Relaxed structures: Mo3Pt

In Mo3Pt, every Pt atom was replaced by Ga or Ag. Each began in the structure of Mo3Pt, and the atoms and the lattice relaxed within its symmetry.

Mo3Ag (Pm-3n), relaxed in PBE (GPAW):
{"group": "Pm-3n", "cell": {"a": 5.038}, "sites": [["Ag", "2a", 0, 0, 0], ["Mo", "6c", 0, 0.5, 0.25]]}
